Relaxed structures: IrNi2

The amount of Pt in IrNi2 was varied, by putting it in place of one Ir atom in cells of 51, 27 and 15 atoms. In each cell the atoms and the lattice relaxed.

IrNi2 (I4/mmm), relaxed in HSE06:
{"group": "I4/mmm", "cell": {"a": 2.658, "c": 9.942}, "sites": [["Ir", "2a", 0, 0, 0], ["Ni", "4e", 0, 0, 0.3293]]}

IrNi2 (I4/mmm), relaxed in HISS:
{"group": "I4/mmm", "cell": {"a": 2.653, "c": 9.85}, "sites": [["Ir", "2a", 0, 0, 0], ["Ni", "4e", 0, 0, 0.3296]]}

Pt substituting for Ir in IrNi2 (I4/mmm), 5.88% Pt, relaxed in PBEsol:
{"group": "I4/m", "cell": {"a": 10.791, "c": 10.273}, "sites": [["Ir", "8h", 0.0295, 0.6177, 0.5], ["Ir", "8h", 0.0591, 0.2376, 0], ["Ir", "8h", 0.0887, 0.8531, 0.5], ["Ir", "8h", 0.1764, 0.7057, 0], ["Ni", "4e", 0, 0, 0.3297], ["Ni", "16i", 0.03, 0.6174, 0.1705], ["Ni", "16i", 0.0585, 0.235, 0.3297], ["Ni", "16i", 0.0894, 0.8514, 0.1706], ["Ni", "16i", 0.1767, 0.7059, 0.3297], ["Pt", "2a", 0, 0, 0]]}

Pt substituting for Ir in IrNi2 (I4/mmm), 5.88% Pt, relaxed in HSE06:
{"group": "I4/m", "cell": {"a": 10.958, "c": 9.964}, "sites": [["Ir", "8h", 0.0295, 0.6178, 0.5], ["Ir", "8h", 0.0598, 0.2375, 0], ["Ir", "8h", 0.0887, 0.8534, 0.5], ["Ir", "8h", 0.176, 0.7055, 0], ["Ni", "4e", 0, 0, 0.3288], ["Ni", "16i", 0.0301, 0.6172, 0.1709], ["Ni", "16i", 0.0581, 0.2353, 0.3291], ["Ni", "16i", 0.0898, 0.8512, 0.1712], ["Ni", "16i", 0.1765, 0.706, 0.3291], ["Pt", "2a", 0, 0, 0]]}

Pt substituting for Ir in IrNi2 (I4/mmm), 5.88% Pt, relaxed in HISS:
{"group": "I4/m", "cell": {"a": 10.941, "c": 9.867}, "sites": [["Ir", "8h", 0.0296, 0.6179, 0.5], ["Ir", "8h", 0.0601, 0.2373, 0], ["Ir", "8h", 0.0892, 0.8536, 0.5], ["Ir", "8h", 0.1756, 0.7055, 0], ["Ni", "4e", 0, 0, 0.3288], ["Ni", "16i", 0.0301, 0.6171, 0.1706], ["Ni", "16i", 0.058, 0.2354, 0.3294], ["Ni", "16i", 0.09, 0.851, 0.1711], ["Ni", "16i", 0.1765, 0.7061, 0.3293], ["Pt", "2a", 0, 0, 0]]}

Pt substituting for Ir in IrNi2 (I4/mmm), 11.1% Pt, relaxed in PBEsol:
{"group": "I4/mmm", "cell": {"a": 7.855, "c": 10.278}, "sites": [["Ir", "8h", 0.1664, 0.1664, 0.5], ["Ir", "8i", 0, 0.3367, 0], ["Ni", "4e", 0, 0, 0.3291], ["Ni", "16m", 0.1683, 0.1683, 0.1702], ["Ni", "16n", 0, 0.3323, 0.329], ["Pt", "2a", 0, 0, 0]]}

Pt substituting for Ir in IrNi2 (I4/mmm), 11.1% Pt, relaxed in HSE06:
{"group": "I4/mmm", "cell": {"a": 7.99, "c": 9.941}, "sites": [["Ir", "8h", 0.1658, 0.1658, 0.5], ["Ir", "8i", 0, 0.3373, 0], ["Ni", "4e", 0, 0, 0.3273], ["Ni", "16m", 0.1689, 0.1689, 0.1705], ["Ni", "16n", 0, 0.3318, 0.328], ["Pt", "2a", 0, 0, 0]]}

Pt substituting for Ir in IrNi2 (I4/mmm), 11.1% Pt, relaxed in HISS:
{"group": "I4/mmm", "cell": {"a": 7.966, "c": 9.867}, "sites": [["Ir", "8h", 0.1655, 0.1655, 0.5], ["Ir", "8i", 0, 0.3372, 0], ["Ni", "4e", 0, 0, 0.3273], ["Ni", "16m", 0.1692, 0.1692, 0.1701], ["Ni", "16n", 0, 0.3318, 0.3281], ["Pt", "2a", 0, 0, 0]]}

Pt substituting for Ir in IrNi2 (I4/mmm), 20% Pt, spin-polarized, relaxed in PBEsol:
{"group": "I4/m", "cell": {"a": 5.863, "c": 10.276}, "sites": [["Ir", "8h", 0.0964, 0.2988, 0.5], ["Ni", "4e", 0, 0, 0.3288], ["Ni", "16i", 0.1015, 0.303, 0.171], ["Pt", "2a", 0, 0, 0]]}

Pt substituting for Ir in IrNi2 (I4/mmm), 20% Pt, spin-polarized, relaxed in HSE06 (doubtful):
{"group": "I4/m", "cell": {"a": 5.994, "c": 10.524}, "sites": [["Ir", "8h", 0.0934, 0.2975, 0.5], ["Ni", "4e", 0, 0, 0.3285], ["Ni", "16i", 0.1002, 0.3006, 0.1698], ["Pt", "2a", 0, 0, 0]]}
